Co3Cu (P63/mmc)

Co3Cu was built from Co3Ni (P63/mmc) by replacing Ni by Cu.

We optimised the atoms and lattice with plane-wave PBEsol in VASP, keeping the symmetry. For comparison we relaxed it with the machine-learned potential PET-OMat-S and SCAN+rVV10 (VASP).

Computing times, on virtual CPUs of a shared Intel Xeon server
Method | k-points | One run
PBEsol (VASP) | 9×9×9 | not given
SCAN+rVV10 (VASP) | 9×9×9 | not given
TPSS (VASP) | 9×9×9 | not given
PET-OMat-S | n/a | under 1 s on 1 CPU
PBEsol+DMFT (w2dynamics) | 12×12×12 | 6.3 min on 8 CPUs
One run is the wall time to compute the 8-atom cell from scratch, at fixed geometry with those k-points, plus any analysis of its bands, orbitals and charges, which differs between methods. DMFT's k-points and times are for primitive cells, which can have fewer atoms, and one run covers its bands and all the iterations of its loop.

The anisotropy is the energy with the spins across an axis, as a mean over such directions, less that with them along it. Here that axis is the crystal's main axis of symmetry. It is the spin-orbit part alone, with no dipolar or shape energy, for a perfectly ordered crystal at 0 K, from the magnetic force theorem on a finer k-mesh than the one listed (in the first method, 15×15×16). In tests on 17 metals, PBEsol gave the measured sign for 16, but came within a factor of two for only 10. SCAN+rVV10 is the meta-GGA SCAN with nonlocal correlation for dispersion forces. Bulk Co3Cu was computed with parallel spins. At its relaxed geometry under PBEsol, the lower of two antiparallel starts ends about 95 meV per magnetic atom higher, and no other order was tried.

Property | PBEsol | PET-OMat-S | SCAN+rVV10
Formation energy (eV/atom) | 0.112 | 0.093 | 0.041
Spin moment per atom (μB) | 1.27 | n/a | 1.40
Volume per atom (Å³) | 10.63 | 11.10 | 10.72
Magnetocrystalline anisotropy (positive for an easy axis), in meV/atom | 0.113 | n/a | n/a

It has no band gap in PBEsol, and the states at the Fermi level are mainly Co d. Dynamical mean-field theory (PBEsol+DMFT in w2dynamics; U = 7.3 eV and J = 0.88 eV on Co d) describes the paramagnet at 600 K. Such results depend on U and J. The paramagnet is a metal whose quasiparticles are damped, so its mass enhancement is rough. It has a mass enhancement of 2.9 and unscreened d moments of up to 1.0 μB.

At 0 K, PET-OMat-S finds no imaginary vibration in a supercell of 64 atoms. In PBEsol it is unstable against its elements.

data_Co3Cu
_symmetry_space_group_name_H-M 'P63/mmc'
_symmetry_Int_Tables_number 194
_cell_length_a 4.945
_cell_length_b 4.945
_cell_length_c 4.018
_cell_angle_alpha 90
_cell_angle_beta 90
_cell_angle_gamma 120
loop_
_atom_site_label
_atom_site_fract_x
_atom_site_fract_y
_atom_site_fract_z
Co1 0.1656 0.3312 0.25
Cu1 0.6667 0.3333 0.25